Tetragonal SmPtNiSi2 from first principles

This crystal was modelled from LaPtNiSi2 (I4mm; itself made from LaPt2Si2 by substitution) by replacing La by Sm.

We optimised the atoms and lattice with plane-wave PBEsol in VASP, keeping the symmetry. For comparison we relaxed it with the machine-learned potential MACE-MPA-0.

Computing times, on virtual CPUs of a shared server
Method | k-points | One run
PBEsol (VASP) | 10×10×10 | 5.3 min on 6 CPUs
MACE-MPA-0 | n/a | under 1 s on 1 CPU
One run is the wall time to compute the 5-atom cell from scratch, at fixed geometry with those k-points, plus any analysis of its bands, orbitals and charges, which differs between methods.

The density of states is a broadened average over interpolated bands, and can be 20% or more from the value at the Fermi level itself. PBEsol: The 4f electrons are frozen in the core as in Lu3+, so there are no 4f levels or moments; without U the 4f levels lie too near the Fermi level. The spins were started parallel, and another order may lie lower.

Property | PBEsol | MACE-MPA-0
Formation energy (eV/atom) | −0.854 | −0.870
Spin moment per atom (μB) | 1.12 | n/a
Volume per atom (Å³) | 16.38 | 16.74
Bulk modulus (GPa) | n/a | 116
Density of states at E_F (states/eV per atom) | 1.96 | n/a

It has no band gap in PBEsol, and the states at the Fermi level are mainly Sm f.

At 0 K, MACE-MPA-0 finds no imaginary vibration in a supercell of 40 atoms.

The crystal is tetragonal (I4mm). Its primitive cell in fractional coordinates:
a, b, c = 4.11, 4.11, 5.652 Å; α, β, γ = 111.32°, 111.32°, 90°
Si 0.2571 0.7571 0.5141
Si 0.7571 0.2571 0.5141
Ni 0.3633 0.3633 0.7266
Sm 0.9974 0.9974 0.9948
Pt 0.6252 0.6252 0.2503